Relaxed structures: Pt2Si

In Pt2Si, one Si atom in 9 (9-fold site) was replaced by Li or Fe. All runs used one cell of 27 atoms, in which the atoms and the lattice relaxed.

Li substituting for Si (9-fold site) in Pt2Si (P31m), 1 in 9, relaxed in PBEsol:
{"group": "R3m", "cell": {"a": 11.149, "c": 10.732}, "sites": [["Li", "3a", 0, 0, 0.3411], ["Pt", "9b", 0.0889, 0.1779, 0.1722], ["Pt", "9b", 0.0907, 0.1814, 0.8308], ["Pt", "9b", 0.0939, 0.1877, 0.4998], ["Pt", "9b", 0.202, 0.4039, 0.0036], ["Pt", "9b", 0.2052, 0.4104, 0.3307], ["Pt", "9b", 0.2065, 0.413, 0.6679], ["Si", "3a", 0, 0, 0.0029], ["Si", "3a", 0, 0, 0.6582], ["Si", "18c", 0.0001, 0.3305, 0.1638]]}

Li substituting for Si (9-fold site) in Pt2Si (P31m), 1 in 9, relaxed in r2SCAN:
{"group": "R3m", "cell": {"a": 11.154, "c": 10.902}, "sites": [["Li", "3a", 0, 0, 0.3423], ["Pt", "9b", 0.0895, 0.179, 0.1731], ["Pt", "9b", 0.0913, 0.1825, 0.8321], ["Pt", "9b", 0.0943, 0.1886, 0.5018], ["Pt", "9b", 0.2025, 0.405, 0.0046], ["Pt", "9b", 0.2056, 0.4112, 0.3322], ["Pt", "9b", 0.2073, 0.4146, 0.6694], ["Si", "3a", 0, 0, 0.004], ["Si", "3a", 0, 0, 0.6595], ["Si", "18c", 0.0004, 0.3307, 0.1591]]}

Li substituting for Si (9-fold site) in Pt2Si (P31m), 1 in 9, relaxed in HSE06:
{"group": "R3m", "cell": {"a": 11.125, "c": 10.84}, "sites": [["Li", "3a", 0, 0, 0.3408], ["Pt", "9b", 0.0894, 0.1788, 0.1717], ["Pt", "9b", 0.0911, 0.1822, 0.8311], ["Pt", "9b", 0.0936, 0.1871, 0.5015], ["Pt", "9b", 0.202, 0.4039, 0.0035], ["Pt", "9b", 0.2048, 0.4095, 0.332], ["Pt", "9b", 0.2068, 0.4136, 0.6684], ["Si", "3a", 0, 0, 0.0033], ["Si", "3a", 0, 0, 0.6597], ["Si", "18c", 0.0007, 0.331, 0.1619]]}

Fe substituting for Si (9-fold site) in Pt2Si (P31m), 1 in 9, spin-polarized, relaxed in PBEsol:
{"group": "R3m", "cell": {"a": 11.331, "c": 10.514}, "sites": [["Fe", "3a", 0, 0, 0.3517], ["Pt", "9b", 0.0895, 0.1791, 0.1743], ["Pt", "9b", 0.0896, 0.1792, 0.8275], ["Pt", "9b", 0.1031, 0.2063, 0.4922], ["Pt", "9b", 0.2018, 0.4037, 0.0042], ["Pt", "9b", 0.2082, 0.4165, 0.6692], ["Pt", "9b", 0.2101, 0.4202, 0.3202], ["Si", "3a", 0, 0, 0.002], ["Si", "3a", 0, 0, 0.6436], ["Si", "18c", 0.0092, 0.3363, 0.8399]]}

Fe substituting for Si (9-fold site) in Pt2Si (P31m), 1 in 9, spin-polarized, relaxed in r2SCAN:
{"group": "R3m", "cell": {"a": 11.268, "c": 10.884}, "sites": [["Fe", "3a", 0, 0, 0.3398], ["Pt", "9b", 0.0909, 0.1819, 0.8235], ["Pt", "9b", 0.0921, 0.1843, 0.1646], ["Pt", "9b", 0.0998, 0.1996, 0.4901], ["Pt", "9b", 0.203, 0.4061, 0.9962], ["Pt", "9b", 0.2084, 0.4167, 0.6632], ["Pt", "9b", 0.209, 0.4181, 0.3203], ["Si", "3a", 0, 0, 0.6492], ["Si", "3a", 0, 0, 0.9993], ["Si", "18c", 0.005, 0.3338, 0.8563]]}

Fe substituting for Si (9-fold site) in Pt2Si (P31m), 1 in 9, spin-polarized, relaxed in HSE06:
{"group": "R3m", "cell": {"a": 11.256, "c": 10.743}, "sites": [["Fe", "3a", 0, 0, 0.3414], ["Pt", "9b", 0.0898, 0.1796, 0.8276], ["Pt", "9b", 0.0915, 0.183, 0.1677], ["Pt", "9b", 0.099, 0.1979, 0.4942], ["Pt", "9b", 0.2024, 0.4048, 0.9987], ["Pt", "9b", 0.2073, 0.4147, 0.6673], ["Pt", "9b", 0.2081, 0.4162, 0.3234], ["Si", "3a", 0, 0, 0.0016], ["Si", "3a", 0, 0, 0.6516], ["Si", "18c", 0.0055, 0.3341, 0.8448]]}
